Tetragonal Pt4Au3Sn from first principles

This crystal was modelled from Pt4Cu3Sn (I4/mmm) by replacing Cu by Au.

The geometry is from r2SCAN (our DFT code, 500 eV cutoff) under symmetry constraints. Values from the hybrid HSE06 (our DFT code), PBEsol (our DFT code) and the machine-learned potential MACE-MPA-0 follow a separate relaxation.

Computing times, on virtual CPUs of a shared AMD EPYC server
Method | k-points | One run
r2SCAN (our DFT code) | 9×9×9 | 74 s on 1 CPU
r2SCAN (VASP) | 9×9×9 | not given
PBEsol (our DFT code) | 9×9×9 | 46 s on 1 CPU
r2SCAN+rVV10 (our DFT code) | 9×9×9 | 43 s on 1 CPU
HSE06 (our DFT code) | 7×7×7 | 44 s on 8 CPUs
MACE-MPA-0 | n/a | under 1 s on 1 CPU
One run is the wall time to compute the 8-atom cell from scratch, at fixed geometry with those k-points, plus any analysis of its bands, orbitals and charges, which differs between methods.

HSE06 tends to make a metal's bands too wide and its moments too large, so a GGA is often nearer to measurement. The density of states is a broadened average over interpolated bands, and can be 20% or more from the value at the Fermi level itself.

The crystal is tetragonal (I4/mmm). Its primitive cell in extended XYZ format, in Å:
8
Lattice="0 -4.2058 0 -4.2058 0 0 2.1029 -2.1029 -7.5264" pbc="T T T"
Au 0 0 0
Au -2.103 -2.103 -3.785
Au 0 -4.206 -3.742
Sn -2.103 -2.103 0
Pt -2.103 -4.206 -5.679
Pt 0 -2.103 -1.848
Pt 0 -2.103 -5.679
Pt -2.103 -4.206 -1.848

At 0 K, PBEsol finds no imaginary vibration at the zone centre.

Property | Method and value
Formation energy (eV/atom) | r2SCAN gives −0.120, HSE06 gives −0.198, PBEsol gives −0.125, MACE-MPA-0 gives −0.108
Volume per atom (Å³) | r2SCAN gives 16.64, HSE06 gives 16.56, PBEsol gives 16.31, MACE-MPA-0 gives 17.05
Bulk modulus (GPa) | PBEsol gives 213, MACE-MPA-0 gives 172
Density of states at E_F (states/eV per atom) | r2SCAN gives 0.35, HSE06 gives 0.27, PBEsol gives 0.39
Shear modulus (GPa) | PBEsol gives 44, MACE-MPA-0 gives 36
Debye temperature from elasticity (K) | PBEsol gives 202, MACE-MPA-0 gives 185
Highest phonon at Γ (cm⁻¹) | PBEsol gives 176, MACE-MPA-0 gives 151

It has no band gap in r2SCAN. It has none in HSE06 either.